Fe2NiZnP (P4/mmm)

This crystal was built from Fe2NiZnN (P4/mmm) by replacing N by P.

How was it computed?
Structure relaxed by PBEsol in the program VASP. Also run on that structure: the hybrid HSE06 (VASP) and r2SCAN (Quantum ESPRESSO). Relaxed separately: the machine-learned potential PET-OMat-S.

Computing times, on virtual CPUs of a shared Intel Xeon server
Method | k-points | One run
PBEsol (VASP) | 10×10×10 | not given
r2SCAN (Quantum ESPRESSO) | 10×10×10 | 9.2 min on 16 CPUs
HSE06 (VASP) | 8×8×8 | not given
PET-OMat-S | n/a | under 1 s on 1 CPU
PBEsol+DMFT (w2dynamics) | 14×14×14 | not given
One run is the wall time to compute the 5-atom cell from scratch, at fixed geometry with those k-points, plus any analysis of its bands, orbitals and charges, which differs between methods. HSE06 (VASP) takes its exact exchange from every second k-point along each axis. DMFT's k-points and times are for primitive cells, which can have fewer atoms, and one run covers its bands and all the iterations of its loop.

A machine-learned potential finds that this structure, once disturbed, distorts and gains at least 341 meV per atom. The formation energy's elemental references include orthorhombic P. HSE06 tends to make a metal's bands too wide and its moments too large, so a GGA is often nearer to measurement. The density of states is a broadened average over interpolated bands, and can be 20% or more from the value at the Fermi level itself. Bulk Fe2NiZnP was computed with parallel spins. At its relaxed geometry under PBEsol, the lower of two antiparallel starts ends about 15 meV per magnetic atom lower, so the moment, gap and stability given are not the ground state's.

What does the calculation predict?
Formation energy (eV/atom): PBEsol gives 0.206, PET-OMat-S gives 0.164
Spin moment per atom (μB): PBEsol gives 0.78, HSE06 gives 1.11, r2SCAN gives 1.02
Volume per atom (Å³): PBEsol gives 13.82, PET-OMat-S gives 14.32
Density of states at E_F (states/eV per atom): PBEsol gives 0.83, HSE06 gives 0.27, r2SCAN gives 0.58

It has no band gap in PBEsol, and the states at the Fermi level are mainly Fe d. It has none in HSE06 either. Dynamical mean-field theory (PBEsol+DMFT in w2dynamics; U = 7.2 eV and J = 0.82 eV on Fe d; U = 8.9 eV and J = 0.93 eV on Ni d; a static U of 2 eV on P p) describes the paramagnet at 600 K. Such results depend on U and J, and some true Mott insulators stay metals. The paramagnet is a metal whose quasiparticles are damped, so its mass enhancement is rough. It has a mass enhancement of 4.1 and unscreened d moments of up to 1.5 μB.

What is known of its stability?
At 0 K, PBEsol finds almost no stiffness against one strain. In PBEsol it is unstable against its elements.

Where are the atoms?
Tetragonal, P4/mmm (No. 123), with a = 4.111 Å, c = 4.086 Å
P 1b (0, 0, 1/2)
Fe 2e (0, 1/2, 1/2)
Ni 1a (0, 0, 0)
Zn 1c (1/2, 1/2, 0)